Relaxed structures: Ba2InO3F

Biaxial strain was applied to Ba2InO3F in the (001) plane. Positive strain is tensile. The atoms and the rest of the lattice relaxed, so that the only stress is the imposed one.

Ba2InO3F (P4/nmm), relaxed in WC (SIESTA):
{"group": "P4/nmm", "origin": 2, "cell": {"a": 4.182, "c": 13.753}, "sites": [["Ba", "2c", 0.25, 0.25, 0.6184], ["Ba", "2c", 0.25, 0.25, 0.8962], ["F", "2c", 0.25, 0.25, 0.4251], ["In", "2c", 0.25, 0.25, 0.2347], ["O", "2c", 0.25, 0.25, 0.0805], ["O", "4f", 0.25, 0.75, 0.2615]]}

Ba2InO3F (P4/nmm), -2% biaxial strain in the (001) plane, relaxed in r2SCAN (our DFT code):
{"group": "P4/nmm", "origin": 2, "cell": {"a": 4.094, "c": 14.199}, "sites": [["Ba", "2c", 0.25, 0.25, 0.6192], ["Ba", "2c", 0.25, 0.25, 0.8987], ["F", "2c", 0.25, 0.25, 0.4276], ["In", "2c", 0.25, 0.25, 0.2309], ["O", "2c", 0.25, 0.25, 0.0814], ["O", "4f", 0.25, 0.75, 0.2588]]}

Ba2InO3F (P4/nmm), -2% biaxial strain in the (001) plane, relaxed in PBEsol (our DFT code):
{"group": "P4/nmm", "origin": 2, "cell": {"a": 4.078, "c": 14.056}, "sites": [["Ba", "2c", 0.25, 0.25, 0.619], ["Ba", "2c", 0.25, 0.25, 0.8984], ["F", "2c", 0.25, 0.25, 0.4283], ["In", "2c", 0.25, 0.25, 0.2304], ["O", "2c", 0.25, 0.25, 0.0796], ["O", "4f", 0.25, 0.75, 0.2596]]}

Ba2InO3F (P4/nmm), -2% biaxial strain in the (001) plane, relaxed in WC (SIESTA):
{"group": "P4/nmm", "origin": 2, "cell": {"a": 4.099, "c": 14.016}, "sites": [["Ba", "2c", 0.25, 0.25, 0.6175], ["Ba", "2c", 0.25, 0.25, 0.8971], ["F", "2c", 0.25, 0.25, 0.4264], ["In", "2c", 0.25, 0.25, 0.2318], ["O", "2c", 0.25, 0.25, 0.0798], ["O", "4f", 0.25, 0.75, 0.2615]]}

Ba2InO3F (P4/nmm), -1% biaxial strain in the (001) plane, relaxed in r2SCAN (our DFT code):
{"group": "P4/nmm", "origin": 2, "cell": {"a": 4.136, "c": 14.061}, "sites": [["Ba", "2c", 0.25, 0.25, 0.6195], ["Ba", "2c", 0.25, 0.25, 0.8983], ["F", "2c", 0.25, 0.25, 0.4267], ["In", "2c", 0.25, 0.25, 0.2323], ["O", "2c", 0.25, 0.25, 0.0818], ["O", "4f", 0.25, 0.75, 0.2589]]}

Ba2InO3F (P4/nmm), -1% biaxial strain in the (001) plane, relaxed in PBEsol (our DFT code):
{"group": "P4/nmm", "origin": 2, "cell": {"a": 4.119, "c": 13.917}, "sites": [["Ba", "2c", 0.25, 0.25, 0.6194], ["Ba", "2c", 0.25, 0.25, 0.898], ["F", "2c", 0.25, 0.25, 0.4275], ["In", "2c", 0.25, 0.25, 0.2318], ["O", "2c", 0.25, 0.25, 0.08], ["O", "4f", 0.25, 0.75, 0.2595]]}

Ba2InO3F (P4/nmm), -1% biaxial strain in the (001) plane, relaxed in WC (SIESTA):
{"group": "P4/nmm", "origin": 2, "cell": {"a": 4.141, "c": 13.874}, "sites": [["Ba", "2c", 0.25, 0.25, 0.6179], ["Ba", "2c", 0.25, 0.25, 0.8966], ["F", "2c", 0.25, 0.25, 0.4256], ["In", "2c", 0.25, 0.25, 0.2334], ["O", "2c", 0.25, 0.25, 0.0802], ["O", "4f", 0.25, 0.75, 0.2615]]}

Ba2InO3F (P4/nmm), +1% biaxial strain in the (001) plane, relaxed in r2SCAN (our DFT code):
{"group": "P4/nmm", "origin": 2, "cell": {"a": 4.22, "c": 13.793}, "sites": [["Ba", "2c", 0.25, 0.25, 0.6202], ["Ba", "2c", 0.25, 0.25, 0.8975], ["F", "2c", 0.25, 0.25, 0.4248], ["In", "2c", 0.25, 0.25, 0.235], ["O", "2c", 0.25, 0.25, 0.0823], ["O", "4f", 0.25, 0.75, 0.2592]]}

Ba2InO3F (P4/nmm), +1% biaxial strain in the (001) plane, relaxed in PBEsol (our DFT code):
{"group": "P4/nmm", "origin": 2, "cell": {"a": 4.202, "c": 13.65}, "sites": [["Ba", "2c", 0.25, 0.25, 0.6203], ["Ba", "2c", 0.25, 0.25, 0.8971], ["F", "2c", 0.25, 0.25, 0.4259], ["In", "2c", 0.25, 0.25, 0.2347], ["O", "2c", 0.25, 0.25, 0.0807], ["O", "4f", 0.25, 0.75, 0.2598]]}

Ba2InO3F (P4/nmm), +1% biaxial strain in the (001) plane, relaxed in WC (SIESTA):
{"group": "P4/nmm", "origin": 2, "cell": {"a": 4.224, "c": 13.625}, "sites": [["Ba", "2c", 0.25, 0.25, 0.6189], ["Ba", "2c", 0.25, 0.25, 0.8957], ["F", "2c", 0.25, 0.25, 0.4244], ["In", "2c", 0.25, 0.25, 0.236], ["O", "2c", 0.25, 0.25, 0.0809], ["O", "4f", 0.25, 0.75, 0.2616]]}

Ba2InO3F (P4/nmm), +2% biaxial strain in the (001) plane, relaxed in r2SCAN (our DFT code):
{"group": "P4/nmm", "origin": 2, "cell": {"a": 4.261, "c": 13.666}, "sites": [["Ba", "2c", 0.25, 0.25, 0.6207], ["Ba", "2c", 0.25, 0.25, 0.8971], ["F", "2c", 0.25, 0.25, 0.424], ["In", "2c", 0.25, 0.25, 0.2363], ["O", "2c", 0.25, 0.25, 0.0826], ["O", "4f", 0.25, 0.75, 0.2595]]}

Ba2InO3F (P4/nmm), +2% biaxial strain in the (001) plane, relaxed in PBEsol (our DFT code):
{"group": "P4/nmm", "origin": 2, "cell": {"a": 4.244, "c": 13.524}, "sites": [["Ba", "2c", 0.25, 0.25, 0.6208], ["Ba", "2c", 0.25, 0.25, 0.8967], ["F", "2c", 0.25, 0.25, 0.4251], ["In", "2c", 0.25, 0.25, 0.2361], ["O", "2c", 0.25, 0.25, 0.081], ["O", "4f", 0.25, 0.75, 0.26]]}

Ba2InO3F (P4/nmm), +2% biaxial strain in the (001) plane, relaxed in WC (SIESTA):
{"group": "P4/nmm", "origin": 2, "cell": {"a": 4.266, "c": 13.508}, "sites": [["Ba", "2c", 0.25, 0.25, 0.6195], ["Ba", "2c", 0.25, 0.25, 0.8952], ["F", "2c", 0.25, 0.25, 0.4239], ["In", "2c", 0.25, 0.25, 0.2373], ["O", "2c", 0.25, 0.25, 0.0811], ["O", "4f", 0.25, 0.75, 0.2617]]}

Ba2InO3F (P4/nmm), +2% biaxial strain in the (001) plane, other dimensions held, relaxed in r2SCAN (our DFT code):
{"group": "P4/nmm", "origin": 2, "cell": {"a": 4.261, "c": 13.927}, "sites": [["Ba", "2c", 0.25, 0.25, 0.6218], ["Ba", "2c", 0.25, 0.25, 0.8978], ["F", "2c", 0.25, 0.25, 0.4252], ["In", "2c", 0.25, 0.25, 0.2342], ["O", "2c", 0.25, 0.25, 0.0826], ["O", "4f", 0.25, 0.75, 0.2581]]}

Ba2InO3F (P4/nmm), +2% biaxial strain in the (001) plane, other dimensions held, relaxed in PBEsol (our DFT code):
{"group": "P4/nmm", "origin": 2, "cell": {"a": 4.244, "c": 13.782}, "sites": [["Ba", "2c", 0.25, 0.25, 0.6217], ["Ba", "2c", 0.25, 0.25, 0.8975], ["F", "2c", 0.25, 0.25, 0.4265], ["In", "2c", 0.25, 0.25, 0.234], ["O", "2c", 0.25, 0.25, 0.0809], ["O", "4f", 0.25, 0.75, 0.2587]]}

Ba2InO3F (P4/nmm), +2% biaxial strain in the (001) plane, other dimensions held, relaxed in WC (SIESTA):
{"group": "P4/nmm", "origin": 2, "cell": {"a": 4.266, "c": 13.752}, "sites": [["Ba", "2c", 0.25, 0.25, 0.6203], ["Ba", "2c", 0.25, 0.25, 0.8961], ["F", "2c", 0.25, 0.25, 0.4249], ["In", "2c", 0.25, 0.25, 0.2357], ["O", "2c", 0.25, 0.25, 0.0812], ["O", "4f", 0.25, 0.75, 0.2607]]}
